Cu6AsN (Fm-3m)

Cu6AsN was derived from Cu3N (Pm-3m) by replacing 50% of the N by As in an ordered pattern.

Our DFT code relaxed the cell in HSE06, with our DFT code's soft PAW datasets, plane waves to 420 eV, Gaussian smearing of 0.02 eV. A copy was also relaxed with r2SCAN (our DFT code), the machine-learned potential PET-OMAD-S and the hybrid TPSSh (VASP).

Computing times, on virtual CPUs of a shared AMD EPYC server
Method | k-points | One run
HSE06 (our DFT code) | 7×7×7 | 61 s on 8 CPUs
r2SCAN (our DFT code) | 7×7×7 | 50 s on 1 CPU
r2SCAN (our DFT code, second run) | 7×7×7 | 22 s on 1 CPU
TPSSh (VASP) | 3×3×3 | not given
PET-OMAD-S | n/a | 1 s on 1 CPU
One run is the wall time to compute the 8-atom cell from scratch, at fixed geometry with those k-points, plus any analysis of its bands, orbitals and charges, which differs between methods. Semilocal runs correct the energies, forces and stresses of TPSSh (VASP) for a coarse k-mesh, and a single run's time leaves them out.

A machine-learned potential finds that this structure, once disturbed, distorts and gains at least 135 meV per atom. The TPSSh k-mesh misses a band edge, which was reached by a step of 0.12 eV along the r2SCAN bands. TPSSh is a global hybrid on the meta-GGA TPSS.

The crystal is cubic (Fm-3m). Its primitive cell in extended XYZ format, in Å:
8
Lattice="4.2052 0 4.2052 0 4.2052 4.2052 -4.2052 0 4.2052" pbc="T T T"
As -2.103 2.103 6.308
N 2.103 2.103 6.308
Cu 4.017 2.103 6.308
Cu 0.188 2.103 6.308
Cu 2.103 4.017 6.308
Cu 2.103 0.188 6.308
Cu 2.103 2.103 8.223
Cu 2.103 2.103 4.393

Property | HSE06 | r2SCAN | PET-OMAD-S | TPSSh
Band gap (eV) | 1.70 | 0.85 | n/a | 1.37
Formation energy (eV/atom) | 0.231 | 0.368 | 0.438 | n/a
Volume per atom (Å³) | 18.59 | 17.99 | 17.70 | 18.29
Harmonic-mean electron mass (m_e) | n/a | 0.266 | n/a | n/a
Harmonic-mean hole mass (m_e) | n/a | 0.36 | n/a | n/a

In HSE06 the gap is indirect. SOGGA11 typically makes a semiconductor's gap 1.0 eV too narrow. SOGGA11 in the program VASP disagrees on the band gap, giving 0.38 eV.

At 0 K, HSE06 finds no imaginary vibration at the zone centre, though PBEsol in our DFT code finds it unstable against strain. In HSE06 it is unstable against its elements.